Magnetic moments of BaMnCu9P4 (C2/m)

The starting structure is that of BaCu10P4 (C2/m), with the Cu on one of its sites replaced by Mn.

Method
VASP relaxed the atoms and the lattice in PBE, with PBE PAW potentials (P, Mn_pv, Cu, Ba_sv_GW), a 520 eV cutoff, Gaussian smearing of 0.1 eV and 7×3×7 k-points along the computed cell's own vectors. The spins are collinear and spin–orbit coupling is left out, so no moment has an orbital part. An atom's moment is the part within a sphere round it, so the atoms' moments needn't add up to the cell's. In a test, such moments on V to Ni lay typically 0.2 to 0.4 μB from measured ordered moments. In a test, a search of spin orders like the one below ended with antiparallel spins for three in four known antiferromagnets, and with parallel ones for seven in eight ferromagnets.

Computing times, on virtual CPUs of a shared server
Method | k-points | Work | Runs | Total CPU time
PBE (VASP) | 7×3×7 | 1 cell of 30 atoms, relaxed | 7 | 29 h
A total includes any relaxation, mostly from another method's geometry, and further runs for band edges, spin states, other properties or references, whose cells and meshes can differ.

The PBE formation energy is against the pure elements, each relaxed by the same method, and has no fitted corrections. In a test on known compounds, such values lay typically 0.05 eV per atom from measured enthalpies, and over 0.18 in one case of ten. It doesn't show whether the crystal is stable against other compounds.

Structure
The crystal is monoclinic (C2/m). Its 30-atom cell in extended XYZ format, in Å:
30
Lattice="0 3.853 0 -0.6239 0 9.7318 11.7754 -1.9265 -0.2398" pbc="T T T"
P 8.568 0 9.129
P 8.675 0 4.565
P 5.783 0 1.697
P 2.477 1.926 4.927
P 2.583 1.926 0.363
P -0.3 0 7.241
P 5.368 1.926 7.795
P 11.452 1.926 2.251
Mn 7.616 1.926 8.042
Mn 3.535 0 1.45
Cu 1.093 0 0.68
Cu 4.918 1.926 5.437
Cu 10.059 1.926 8.812
Cu 4.898 1.926 2.87
Cu 7.5 1.926 5.344
Cu 6.233 0 4.055
Cu 9.116 0 6.831
Cu 11.041 0 0.894
Cu 1.064 0 4.312
Cu 6.101 0 9.254
Cu 3.651 0 4.148
Cu 6.253 0 6.622
Cu 0.34 1.926 6.021
Cu 0.11 1.926 8.598
Cu 2.036 1.926 2.661
Cu 10.812 0 3.471
Cu 10.087 1.926 5.18
Cu 5.05 1.926 0.238
Ba 8.314 1.926 1.956
Ba 2.837 0 7.536

Spin moments in μB, in the same order of atoms:
PBE: −0.02 0.02 0.02 −0.02 0.02 0.02 −0.02 −0.02 3.16 −3.16 −0.02 0.02 0.02 −0.02 0.03 −0.02 0.06 0.01 −0.01 0.02 −0.03 0.02 0.00 −0.01 −0.06 0.00 0.01 −0.02 0.00 0.00

Results
Net spin moment of the 30-atom cell: PBE gives 0.00 μB
Formation energy: PBE gives −0.239 eV/atom
Volume: PBE gives 14.70 Å³ per atom

In PBE the state given has antiparallel spins that cancel, and no gap or one of under 0.1 eV. Its spins started with sizes of 4 μB on Mn. The crystal was first relaxed from a start with parallel spins, and one other pattern of signs was then tried at that geometry. That lay 11 meV per atom of Mn below the first state, so it was relaxed in its turn and is the one given. The first had parallel spins, with a net moment of 7.59 μB for this cell. An order that wasn't tried may lie lower. The relaxation kept the symmetry of the atoms and their starting spins. Any distortions of under 0.02 Å were then averaged out.